ZrTi2PtSi4 (Pm)

The starting structure is that of TiSi (Pnma), with 1/4 of the Ti replaced by Pt and 1/4 of the Ti replaced by Zr in one ordered arrangement.

Method
We optimised the atoms and lattice with plane-wave PBE in VASP, keeping the symmetry. For comparison we relaxed it with the machine-learned potential PET-OMat-S.

Computing times, on virtual CPUs of a shared server
Method | k-points | One run
PBE (VASP) | 8×11×6 | 3.4 min on 4 CPUs
PET-OMat-S | n/a | under 1 s on 1 CPU
One run is the wall time to compute the 8-atom cell from scratch, at fixed geometry with those k-points, plus any analysis of its bands, orbitals and charges, which differs between methods.

The density of states is a broadened average over interpolated bands, and can be 20% or more from the value at the Fermi level itself. The k-mesh alone can make changes of about 3% in the density of states, so its trend here is hardly resolved.

Properties
Formation energy (eV/atom): PBE gives −0.635, PET-OMat-S gives −0.636
Volume per atom (Å³): PBE gives 15.63, PET-OMat-S gives 15.65
Bulk modulus (GPa): PET-OMat-S gives 137
Density of states at E_F (states/eV per atom): PBE gives 0.45

It has no band gap in PBE.

Stability
At 0 K, PET-OMat-S finds no imaginary vibration in a supercell of 64 atoms.

Structure
The crystal is monoclinic (Pm). Its primitive cell in extended XYZ format, in Å:
8
Lattice="0 5.275 -0.0009 3.7403 0 0 0 -0.8243 -6.3356" pbc="T T T"
Si 1.87 4.365 -3.822
Si 0 0.512 -2.867
Si 0 0.823 -5.64
Si 1.87 3.188 -0.338
Ti 1.87 1.725 -4.111
Ti 0 3.112 -2.226
Zr 1.87 0.563 -0.946
Pt 0 3.515 -5.396